Relaxed structures: HfTaSi2C4

Films of HfTaSi2C4 with (11-20) faces were cut to different thicknesses. Each has the bulk's composition, and bare surfaces. Indices refer to the conventional cell of the ordered crystal (P3m1). The in-plane lattice was held at the bulk's, and all atoms relaxed.

The (11-20) surface of HfTaSi2C4 (P3m1), 4.9 Å film, relaxed in r2SCAN:
24
Lattice="10.9289 0 0 0 5.6652 0 0 0 16.2565" pbc="T T F"
Hf 6.266 0.767 6.328
C 5.228 2.576 6.338
C 2.53 4.832 6.47
Ta 3.292 2.93 6.62
C 0.035 2.983 6.584
C 8.253 1.206 6.681
Si 9.161 2.774 6.838
Si 0.759 4.624 6.826
Si 8.92 0.143 8.128
C 10.882 0.148 8.128
C 2.465 1.827 8.128
Si 0.583 1.981 8.128
Hf 6.148 3.429 8.128
C 8.401 3.953 8.128
C 5.532 5.51 8.128
Ta 3.44 5.609 8.128
Si 9.161 2.774 9.418
Si 0.759 4.624 9.431
C 8.253 1.206 9.575
Ta 3.292 2.93 9.637
C 0.035 2.983 9.672
C 2.53 4.832 9.787
Hf 6.266 0.767 9.929
C 5.228 2.576 9.918

The (11-20) surface of HfTaSi2C4 (P3m1), 4.9 Å film, relaxed in PBEsol:
24
Lattice="10.9113 0 0 0 5.6397 0 0 0 16.2565" pbc="T T F"
Hf 6.249 0.715 6.336
C 5.192 2.505 6.353
C 2.548 4.834 6.47
Ta 3.268 2.917 6.629
C 0.048 2.988 6.573
C 8.216 1.233 6.685
Si 9.151 2.789 6.836
Si 0.772 4.63 6.829
Si 8.893 0.166 8.128
C 10.858 0.17 8.128
C 2.449 1.815 8.128
Si 0.575 1.995 8.128
Hf 6.155 3.333 8.128
C 8.389 3.954 8.128
C 5.552 5.425 8.128
Ta 3.469 5.598 8.128
Si 9.151 2.789 9.421
Si 0.772 4.63 9.427
C 8.216 1.233 9.571
Ta 3.268 2.917 9.628
C 0.048 2.988 9.683
C 2.548 4.834 9.787
Hf 6.249 0.715 9.92
C 5.192 2.505 9.903

The (11-20) surface of HfTaSi2C4 (P3m1), 6.5 Å film, relaxed in r2SCAN:
32
Lattice="10.9289 0 0 0 5.6652 0 0 0 17.8848" pbc="T T F"
C 5.277 2.661 6.211
Hf 6.25 0.84 6.261
C 2.478 4.786 6.461
Ta 3.324 2.932 6.58
C 0.002 2.94 6.711
C 8.204 1.272 6.858
Si 0.755 4.583 6.906
Si 9.154 2.801 6.952
Hf 6.162 3.527 7.988
C 5.479 5.565 7.982
Si 8.957 0.127 8.144
C 10.905 0.084 8.131
C 2.513 1.804 8.09
Si 0.645 1.884 8.088
C 8.393 3.981 8.11
Ta 3.424 5.535 8.131
Si 8.957 2.96 9.741
C 8.393 1.148 9.775
Ta 3.424 2.702 9.754
C 10.905 2.916 9.754
C 2.513 4.637 9.795
Si 0.645 4.716 9.797
Hf 6.162 0.695 9.896
C 5.479 2.733 9.903
Si 9.154 5.633 10.933
Si 0.755 1.75 10.979
C 8.204 4.104 11.027
C 0.002 0.108 11.173
Ta 3.324 0.1 11.305
C 2.478 1.954 11.423
Hf 6.25 3.672 11.624
C 5.277 5.494 11.674

The (11-20) surface of HfTaSi2C4 (P3m1), 6.5 Å film, relaxed in PBEsol:
32
Lattice="10.9113 0 0 0 5.6397 0 0 0 17.8848" pbc="T T F"
C 5.239 2.615 6.22
Hf 6.223 0.801 6.27
C 2.502 4.781 6.46
Ta 3.298 2.906 6.596
C 0.018 2.939 6.7
C 8.158 1.296 6.873
Si 0.774 4.585 6.917
Si 9.146 2.808 6.952
Hf 6.166 3.45 7.989
C 5.492 5.496 7.987
C 10.882 0.104 8.139
C 2.504 1.792 8.112
Si 0.637 1.898 8.108
C 8.377 3.983 8.113
Ta 3.443 5.513 8.137
Si 8.932 0.149 8.156
Ta 3.443 2.694 9.748
C 10.882 2.924 9.746
Si 8.932 2.969 9.729
C 8.377 1.164 9.772
C 2.504 4.612 9.773
Si 0.637 4.718 9.777
Hf 6.166 0.631 9.895
C 5.492 2.676 9.898
Si 9.146 5.628 10.932
Si 0.774 1.765 10.968
C 8.158 4.116 11.012
C 0.018 0.12 11.185
Ta 3.298 0.086 11.289
C 2.502 1.961 11.425
Hf 6.223 3.621 11.615
C 5.239 5.435 11.665

The (11-20) surface of HfTaSi2C4 (P3m1), 8.1 Å film, relaxed in r2SCAN:
40
Lattice="10.9289 0 0 0 5.6652 0 0 0 19.5131" pbc="T T F"
C 5.238 2.646 6.138
Hf 6.257 0.844 6.211
C 2.446 4.785 6.431
Ta 3.3 2.931 6.562
C 10.924 2.93 6.736
C 8.197 1.255 6.872
Si 0.74 4.569 6.921
Si 9.151 2.781 6.998
Hf 6.141 3.551 7.89
C 5.456 5.576 7.913
C 2.532 1.829 8.114
Ta 3.391 5.583 8.066
Si 8.971 0.121 8.197
C 10.912 0.082 8.177
Si 0.65 1.906 8.171
C 8.395 3.962 8.197
Hf 6.244 0.763 9.757
C 8.473 1.052 9.757
C 5.468 2.734 9.757
Ta 3.439 2.817 9.757
C 0.045 2.86 9.757
Si 9.004 2.912 9.757
Si 0.617 4.738 9.757
C 2.503 4.725 9.757
Si 8.971 0.121 11.316
C 10.912 0.082 11.336
Si 0.65 1.906 11.342
C 8.395 3.962 11.316
C 2.532 1.829 11.399
Ta 3.391 5.583 11.447
Hf 6.141 3.551 11.623
C 5.456 5.576 11.601
Si 9.151 2.781 12.515
C 8.197 1.255 12.641
Si 0.74 4.569 12.592
C 10.924 2.93 12.777
Ta 3.3 2.931 12.951
C 2.446 4.785 13.082
Hf 6.257 0.844 13.302
C 5.238 2.646 13.375

The (11-20) surface of HfTaSi2C4 (P3m1), 8.1 Å film, relaxed in PBEsol:
40
Lattice="10.9113 0 0 0 5.6397 0 0 0 19.5131" pbc="T T F"
Hf 6.229 0.805 6.227
C 5.203 2.599 6.153
C 2.465 4.776 6.432
Ta 3.277 2.905 6.582
C 0.008 2.925 6.729
C 8.15 1.276 6.888
Si 0.756 4.565 6.938
Si 9.139 2.786 7.008
Hf 6.138 3.484 7.896
C 5.459 5.511 7.927
C 2.529 1.819 8.143
Ta 3.404 5.557 8.07
Si 8.951 0.14 8.199
C 10.89 0.103 8.18
Si 0.647 1.916 8.185
C 8.376 3.965 8.205
Hf 6.261 0.714 9.757
C 8.465 1.072 9.757
C 5.468 2.673 9.757
Ta 3.445 2.824 9.757
C 0.041 2.873 9.757
Si 8.988 2.92 9.757
Si 0.612 4.738 9.757
C 2.499 4.719 9.757
Si 8.951 0.14 11.314
C 10.89 0.103 11.333
Si 0.647 1.916 11.328
C 8.376 3.965 11.308
C 2.529 1.819 11.37
Ta 3.404 5.557 11.443
Hf 6.138 3.484 11.617
C 5.459 5.511 11.586
Si 9.139 2.786 12.505
C 8.15 1.276 12.626
Si 0.756 4.565 12.575
C 0.008 2.925 12.785
Ta 3.277 2.905 12.931
C 2.465 4.776 13.081
Hf 6.229 0.805 13.286
C 5.203 2.599 13.36
